Relaxed structures: CrPt3

In CrPt3, the spins of the Cr atoms were started parallel, alternating in sign from one plane of Cr to the next, or absent. The atoms, the lattice and the sizes of the moments relaxed in each state.

CrPt3 (I4/mmm), spins ferromagnetic, relaxed in PBEsol (VASP):
{"group": "I4/mmm", "cell": {"a": 3.854, "c": 15.459}, "sites": [["Cr", "4e", 0, 0, 0.1271], ["Pt", "4c", 0, 0.5, 0], ["Pt", "4d", 0, 0.5, 0.25], ["Pt", "4e", 0, 0, 0.3761]]}

CrPt3 (I4/mmm), spins alternating (001) planes, relaxed in PBEsol (VASP):
{"group": "I4/mmm", "cell": {"a": 3.849, "c": 15.535}, "sites": [["Cr", "4e", 0, 0, 0.1284], ["Pt", "4c", 0, 0.5, 0], ["Pt", "4d", 0, 0.5, 0.25], ["Pt", "4e", 0, 0, 0.3767]]}

CrPt3 (I4/mmm), spins alternating (100) planes, relaxed in PBEsol (VASP):
{"group": "I4/mmm", "cell": {"a": 3.851, "c": 15.513}, "sites": [["Cr", "4e", 0, 0, 0.1267], ["Pt", "4c", 0, 0.5, 0], ["Pt", "4d", 0, 0.5, 0.25], ["Pt", "4e", 0, 0, 0.3763]]}

CrPt3 (started in I4/mmm), spins alternating (110) planes, relaxed in PBEsol (VASP):
{"group": "Fmmm", "cell": {"a": 5.441, "b": 5.462, "c": 15.513}, "sites": [["Cr", "8i", 0, 0, 0.1274], ["Pt", "8e", 0.25, 0.25, 0], ["Pt", "8f", 0.25, 0.25, 0.25], ["Pt", "8i", 0, 0, 0.3761]]}

CrPt3 (I4/mmm), no spin, relaxed in PBEsol (VASP):
{"group": "I4/mmm", "cell": {"a": 3.816, "c": 15.48}, "sites": [["Cr", "4e", 0, 0, 0.1294], ["Pt", "4c", 0, 0.5, 0], ["Pt", "4d", 0, 0.5, 0.25], ["Pt", "4e", 0, 0, 0.3773]]}
